Relaxed structures: LaPd2SbP

Superlattices of LaPd2SbP and LaPd2SbAs were built with (100) interfaces. Each has n planes of P and then n of As, and n was varied. Indices refer to the conventional cell of the ordered crystal (P4/nmm). Each stands free: its atoms and lattice relaxed, so the two kinds of layer share one in-plane lattice. The two pure crystals are given unstrained, in the same structure.

LaPd2SbP (P4/nmm), relaxed in PBEsol:
{"group": "P4/nmm", "origin": 2, "cell": {"a": 4.463, "c": 9.975}, "sites": [["La", "2c", 0.25, 0.25, 0.7291], ["P", "2b", 0.25, 0.75, 0.5], ["Pd", "2a", 0.25, 0.75, 0], ["Pd", "2c", 0.25, 0.25, 0.4047], ["Sb", "2c", 0.25, 0.25, 0.1411]]}

LaPd2SbP (P4/nmm), relaxed in HSE06:
{"group": "P4/nmm", "origin": 2, "cell": {"a": 4.493, "c": 10.03}, "sites": [["La", "2c", 0.25, 0.25, 0.7289], ["P", "2b", 0.25, 0.75, 0.5], ["Pd", "2a", 0.25, 0.75, 0], ["Pd", "2c", 0.25, 0.25, 0.4052], ["Sb", "2c", 0.25, 0.25, 0.1403]]}

La2Pd4Sb2AsP (P-4m2), 1 + 1 superlattice, relaxed in PBEsol:
{"group": "P-4m2", "cell": {"a": 4.507, "c": 9.991}, "sites": [["As", "1d", 0, 0, 0.5], ["La", "2g", 0, 0.5, 0.2669], ["P", "1c", 0.5, 0.5, 0.5], ["Pd", "1a", 0, 0, 0], ["Pd", "1b", 0.5, 0.5, 0], ["Pd", "2g", 0, 0.5, 0.6002], ["Sb", "2g", 0, 0.5, 0.8616]]}

La2Pd4Sb2AsP (P-4m2), 1 + 1 superlattice, relaxed in HSE06:
{"group": "P-4m2", "cell": {"a": 4.537, "c": 10.05}, "sites": [["As", "1d", 0, 0, 0.5], ["La", "2g", 0, 0.5, 0.267], ["P", "1c", 0.5, 0.5, 0.5], ["Pd", "1a", 0, 0, 0], ["Pd", "1b", 0.5, 0.5, 0], ["Pd", "2g", 0, 0.5, 0.5998], ["Sb", "2g", 0, 0.5, 0.8624]]}

La2Pd4Sb2AsP (P21/m), 2 + 2 superlattice, relaxed in PBEsol:
{"group": "P2_1/m", "cell": {"a": 9.014, "b": 4.505, "c": 9.989, "beta": 90.11}, "sites": [["As", "2e", 0.3762, 0.25, 0.4963], ["La", "2e", 0.1229, 0.25, 0.7324], ["La", "2e", 0.3728, 0.75, 0.2658], ["P", "2e", 0.1246, 0.75, 0.4969], ["Pd", "2e", 0.1169, 0.25, 0.4028], ["Pd", "2e", 0.1256, 0.75, 0.0013], ["Pd", "2e", 0.3649, 0.75, 0.6019], ["Pd", "2e", 0.3735, 0.25, 0.0013], ["Sb", "2e", 0.1233, 0.25, 0.1397], ["Sb", "2e", 0.3745, 0.75, 0.8625]]}

La2Pd4Sb2AsP (P21/m), 2 + 2 superlattice, relaxed in HSE06:
{"group": "P2_1/m", "cell": {"a": 9.077, "b": 4.537, "c": 10.042, "beta": 90.11}, "sites": [["As", "2e", 0.3762, 0.25, 0.4968], ["La", "2e", 0.1225, 0.25, 0.7322], ["La", "2e", 0.3728, 0.75, 0.266], ["P", "2e", 0.1245, 0.75, 0.4974], ["Pd", "2e", 0.1172, 0.25, 0.4036], ["Pd", "2e", 0.1251, 0.75, 0.0013], ["Pd", "2e", 0.3649, 0.75, 0.6016], ["Pd", "2e", 0.3741, 0.25, 0.0012], ["Sb", "2e", 0.1238, 0.25, 0.1388], ["Sb", "2e", 0.3741, 0.75, 0.8634]]}

LaPd2SbAs (P4/nmm), relaxed in PBEsol:
{"group": "P4/nmm", "origin": 2, "cell": {"a": 4.543, "c": 10.026}, "sites": [["As", "2b", 0.25, 0.75, 0.5], ["La", "2c", 0.25, 0.25, 0.7373], ["Pd", "2a", 0.25, 0.75, 0], ["Pd", "2c", 0.25, 0.25, 0.3949], ["Sb", "2c", 0.25, 0.25, 0.1358]]}

LaPd2SbAs (P4/nmm), relaxed in HSE06:
{"group": "P4/nmm", "origin": 2, "cell": {"a": 4.575, "c": 10.084}, "sites": [["As", "2b", 0.25, 0.75, 0.5], ["La", "2c", 0.25, 0.25, 0.7371], ["Pd", "2a", 0.25, 0.75, 0], ["Pd", "2c", 0.25, 0.25, 0.3953], ["Sb", "2c", 0.25, 0.25, 0.135]]}
